Relaxed structures: CdRh2O4

In CdRh2O4, one Rh atom in 8 was replaced by Ir or Pt. All runs used one cell of 28 atoms, in which the atoms and the lattice relaxed.

CdRh2O4 (I41/amd), relaxed in r2SCAN (VASP):
{"group": "I4_1/amd", "origin": 2, "cell": {"a": 6.234, "c": 8.813}, "sites": [["Cd", "4a", 0, 0.25, 0.875], ["O", "16h", 0, 0.0363, 0.2681], ["Rh", "8d", 0, 0, 0.5]]}

CdRh2O4 (I41/amd), relaxed in PBEsol (Quantum ESPRESSO):
{"group": "I4_1/amd", "origin": 2, "cell": {"a": 6.204, "c": 8.775}, "sites": [["Cd", "4a", 0, 0.25, 0.875], ["O", "16h", 0, 0.0371, 0.2686], ["Rh", "8d", 0, 0, 0.5]]}

CdRh2O4 (I41/amd), relaxed in vdW-DF-cx (SIESTA):
{"group": "I4_1/amd", "origin": 2, "cell": {"a": 6.232, "c": 8.81}, "sites": [["Cd", "4a", 0, 0.25, 0.875], ["O", "16h", 0, 0.0372, 0.2685], ["Rh", "8d", 0, 0, 0.5]]}

Ir substituting for Rh in CdRh2O4 (I41/amd), 1 in 8, relaxed in r2SCAN (VASP):
{"group": "P2/m", "cell": {"a": 6.264, "b": 6.224, "c": 8.83, "beta": 90.52}, "sites": [["Cd", "2m", 0.2505, 0, 0.6257], ["Cd", "2n", 0.2535, 0.5, 0.8742], ["Ir", "1d", 0.5, 0, 0], ["O", "2m", 0.0337, 0, 0.2325], ["O", "2m", 0.4599, 0, 0.233], ["O", "2n", 0.0341, 0.5, 0.2687], ["O", "2n", 0.4618, 0.5, 0.2684], ["O", "4o", 0.2482, 0.2142, 0.02], ["O", "4o", 0.2497, 0.2869, 0.4829], ["Rh", "1a", 0, 0, 0], ["Rh", "1f", 0, 0.5, 0.5], ["Rh", "1h", 0.5, 0.5, 0.5], ["Rh", "4o", 0.2473, 0.2503, 0.2513]]}

Ir substituting for Rh in CdRh2O4 (I41/amd), 1 in 8, relaxed in PBEsol (Quantum ESPRESSO):
{"group": "P2/m", "cell": {"a": 6.232, "b": 6.194, "c": 8.789, "beta": 90.5}, "sites": [["Cd", "2m", 0.2499, 0, 0.6257], ["Cd", "2n", 0.2532, 0.5, 0.874], ["Ir", "1d", 0.5, 0, 0], ["O", "2m", 0.035, 0, 0.232], ["O", "2m", 0.46, 0, 0.2317], ["O", "2n", 0.0354, 0.5, 0.269], ["O", "2n", 0.4613, 0.5, 0.2689], ["O", "4o", 0.2493, 0.2128, 0.02], ["O", "4o", 0.2498, 0.2876, 0.4822], ["Rh", "1a", 0, 0, 0], ["Rh", "1f", 0, 0.5, 0.5], ["Rh", "1h", 0.5, 0.5, 0.5], ["Rh", "4o", 0.2478, 0.2502, 0.2511]]}

Ir substituting for Rh in CdRh2O4 (I41/amd), 1 in 8, relaxed in vdW-DF-cx (SIESTA):
{"group": "P2/m", "cell": {"a": 6.259, "b": 6.222, "c": 8.823, "beta": 90.5}, "sites": [["Cd", "2m", 0.2501, 0, 0.6258], ["Cd", "2n", 0.2536, 0.5, 0.8741], ["Ir", "1d", 0.5, 0, 0], ["O", "2m", 0.0351, 0, 0.232], ["O", "2m", 0.4599, 0, 0.2317], ["O", "2n", 0.0354, 0.5, 0.269], ["O", "2n", 0.4611, 0.5, 0.2688], ["O", "4o", 0.2493, 0.2127, 0.0199], ["O", "4o", 0.2498, 0.2877, 0.4822], ["Rh", "1a", 0, 0, 0], ["Rh", "1f", 0, 0.5, 0.5], ["Rh", "1h", 0.5, 0.5, 0.5], ["Rh", "4o", 0.2477, 0.2502, 0.2511]]}

Pt substituting for Rh in CdRh2O4 (I41/amd), 1 in 8, relaxed in r2SCAN (VASP):
{"group": "P2/m", "cell": {"a": 6.276, "b": 6.249, "c": 8.84, "beta": 90.13}, "sites": [["Cd", "2m", 0.2488, 0, 0.6237], ["Cd", "2n", 0.2494, 0.5, 0.8718], ["O", "2m", 0.0355, 0, 0.2321], ["O", "2m", 0.4622, 0, 0.2327], ["O", "2n", 0.0373, 0.5, 0.269], ["O", "2n", 0.4622, 0.5, 0.2683], ["O", "4o", 0.2477, 0.2145, 0.0186], ["O", "4o", 0.25, 0.2874, 0.4824], ["Pt", "1d", 0.5, 0, 0], ["Rh", "1a", 0, 0, 0], ["Rh", "1f", 0, 0.5, 0.5], ["Rh", "1h", 0.5, 0.5, 0.5], ["Rh", "4o", 0.2484, 0.2508, 0.2514]]}

Pt substituting for Rh in CdRh2O4 (I41/amd), 1 in 8, relaxed in PBEsol (Quantum ESPRESSO):
{"group": "P2/m", "cell": {"a": 6.241, "b": 6.22, "c": 8.806, "beta": 90.12}, "sites": [["Cd", "2m", 0.2484, 0, 0.6232], ["Cd", "2n", 0.2498, 0.5, 0.8713], ["O", "2m", 0.0367, 0, 0.2314], ["O", "2m", 0.4617, 0, 0.2323], ["O", "2n", 0.0382, 0.5, 0.2694], ["O", "2n", 0.4613, 0.5, 0.2691], ["O", "4o", 0.249, 0.2131, 0.0189], ["O", "4o", 0.2499, 0.2883, 0.4814], ["Pt", "1d", 0.5, 0, 0], ["Rh", "1a", 0, 0, 0], ["Rh", "1f", 0, 0.5, 0.5], ["Rh", "1h", 0.5, 0.5, 0.5], ["Rh", "4o", 0.2487, 0.2507, 0.2512]]}

Pt substituting for Rh in CdRh2O4 (I41/amd), 1 in 8, relaxed in vdW-DF-cx (SIESTA):
{"group": "P2/m", "cell": {"a": 6.278, "b": 6.245, "c": 8.836, "beta": 90.17}, "sites": [["Cd", "2m", 0.2484, 0, 0.6239], ["Cd", "2n", 0.2498, 0.5, 0.8714], ["O", "2m", 0.0366, 0, 0.2316], ["O", "2m", 0.4611, 0, 0.2326], ["O", "2n", 0.0382, 0.5, 0.2695], ["O", "2n", 0.461, 0.5, 0.2688], ["O", "4o", 0.2477, 0.2137, 0.0191], ["O", "4o", 0.25, 0.2884, 0.482], ["Pt", "1d", 0.5, 0, 0], ["Rh", "1a", 0, 0, 0], ["Rh", "1f", 0, 0.5, 0.5], ["Rh", "1h", 0.5, 0.5, 0.5], ["Rh", "4o", 0.2484, 0.2507, 0.2513]]}
